Crystal record: Sm2Co7B3 (P6/mmm)

The starting structure is Materials Project mp-505207.

VASP relaxed the atoms and the lattice in PBE, with PBE PAW potentials (B, Co, Sm_3), a 520 eV cutoff, Gaussian smearing of 0.1 eV and 6×6×2 k-points along the computed cell's own vectors. The spins are collinear and spin–orbit coupling is left out, so no moment has an orbital part. An atom's moment is the part within a sphere round it, so the atoms' moments needn't add up to the cell's. In a test, such moments on V to Ni lay typically 0.2 to 0.4 μB from measured ordered moments.

Computing times, on virtual CPUs of a shared Intel Xeon server
Method | k-points | Work | Runs | Total CPU time
PBE (VASP) | 6×6×2 | 1 cell of 24 atoms, relaxed | 4 | 4 h
A total includes any relaxation, mostly from another method's geometry, and further runs for band edges, spin states, other properties or references, whose cells and meshes can differ.

The 4f electrons of Sm are frozen in the core, as in Sm³⁺, so no computed moment includes theirs. By Hund's rules the free ion has 0.71 μB, from spin and orbit together, and a crystal's field can lower that. The PBE formation energy is against the pure elements, each relaxed by the same method, and has no fitted corrections. In a test on known compounds, such values lay typically 0.05 eV per atom from measured enthalpies, and over 0.18 in one case of ten. It doesn't show whether the crystal is stable against other compounds.

The crystal is hexagonal, P6/mmm (No. 191), with a = 5.090 Å, c = 12.691 Å. These and the sites are of the conventional cell, and the computed one has 24 atoms.

Element | Site | Position | Spin moment in PBE, without the 4f electrons of Sm (μB)
B | 2d | 1/3, 2/3, 1/2 | −0.01
B | 4h | 1/3, 2/3, 0.2688 | −0.02
Co | 2c | 1/3, 2/3, 0 | 1.65
Co | 6i | 0, 1/2, 0.1560 | 0.69
Co | 6i | 0, 1/2, 0.3848 | 0.14
Sm | 1a | 0, 0, 0 | −0.15
Sm | 1b | 0, 0, 1/2 | −0.02
Sm | 2e | 0, 0, 0.2605 | −0.08

Property | Method and value
Net spin moment of the 24-atom cell, without the 4f electrons of Sm | PBE gives 7.48 μB
Formation energy | PBE gives −0.345 eV/atom
Volume | PBE gives 11.86 Å³ per atom

In PBE the state given has parallel spins, and no gap or one of under 0.1 eV. Its spins started with sizes of 2.5 μB on Co. The crystal was first relaxed from a start with parallel spins, and two other patterns of signs were then tried at that geometry. Both ended with much the same moments as the first. An order that wasn't tried may lie lower. The relaxation kept the symmetry of the atoms and their starting spins. Any distortions of under 0.02 Å were then averaged out.